Relaxed structures: SmLa

In SmLa, every La atom was replaced by Ca, Y or Ce. Each began in the structure of SmLa, and the atoms and the lattice relaxed within its symmetry.

SmY (P4/mmm), spin-polarized, relaxed in PBEsol (VASP):
{"group": "P4/mmm", "cell": {"a": 3.523, "c": 5.14}, "sites": [["Sm", "1d", 0.5, 0.5, 0.5], ["Y", "1a", 0, 0, 0]]}

SmCa (P4/mmm), held on the lattice of SmLa, spin-polarized, relaxed in PBEsol (VASP):
{"group": "P4/mmm", "cell": {"a": 3.623, "c": 5.064}, "sites": [["Ca", "1a", 0, 0, 0], ["Sm", "1d", 0.5, 0.5, 0.5]]}
